Relaxed structures: Ga3AlIn2N6

In Ga3AlIn2N6, every Ga atom was replaced by B or Sc. Each began in the structure of Ga3AlIn2N6, and the atoms and the lattice relaxed within its symmetry.

Ga3AlIn2N6 (P31m), relaxed in PBEsol:
{"group": "P31m", "cell": {"a": 5.692, "c": 5.333}, "sites": [["Al", "1a", 0, 0, 0.502], ["Ga", "3c", 0, 0.3246, 0.9967], ["In", "2b", "1/3", "2/3", 0.4994], ["N", "1a", 0, 0, 0.1404], ["N", "2b", "1/3", "2/3", 0.0939], ["N", "3c", 0, 0.3026, 0.6336]]}

B3AlIn2N6 (P31m), unstable to distortion according to a learned potential, relaxed in r2SCAN:
{"group": "P31m", "cell": {"a": 5.193, "c": 4.993}, "sites": [["Al", "1a", 0, 0, 0.4857], ["B", "3c", 0, 0.6682, 0.0238], ["In", "2b", "1/3", "2/3", 0.5146], ["N", "1a", 0, 0, 0.8787], ["N", "2b", "1/3", "2/3", 0.9315], ["N", "3c", 0, 0.6937, 0.3172]]}

Sc3AlIn2N6 (P31m), relaxed in PBEsol:
{"group": "P31m", "cell": {"a": 6.015, "c": 5.264}, "sites": [["Al", "1a", 0, 0, 0.5035], ["In", "2b", "1/3", "2/3", 0.4884], ["N", "1a", 0, 0, 0.8624], ["N", "2b", "1/3", "2/3", 0.9044], ["N", "3c", 0, 0.6988, 0.3886], ["Sc", "3c", 0, 0.6743, 0.9876]]}

Sc3AlIn2N6 (P31m), held on the lattice of Ga3AlIn2N6, relaxed in PBEsol:
{"group": "P31m", "cell": {"a": 5.692, "c": 5.333}, "sites": [["Al", "1a", 0, 0, 0.4943], ["In", "2b", "1/3", "2/3", 0.5013], ["N", "1a", 0, 0, 0.1494], ["N", "2b", "1/3", "2/3", 0.1046], ["N", "3c", 0, 0.3012, 0.6188], ["Sc", "3c", 0, 0.3245, 0.0027]]}

Sc3AlIn2N6 (P31m), held on the lattice of Ga3AlIn2N6, relaxed in r2SCAN:
{"group": "P31m", "cell": {"a": 5.699, "c": 5.33}, "sites": [["Al", "1a", 0, 0, 0.495], ["In", "2b", "1/3", "2/3", 0.5017], ["N", "1a", 0, 0, 0.1513], ["N", "2b", "1/3", "2/3", 0.1046], ["N", "3c", 0, 0.3005, 0.6176], ["Sc", "3c", 0, 0.3241, 0.0028]]}
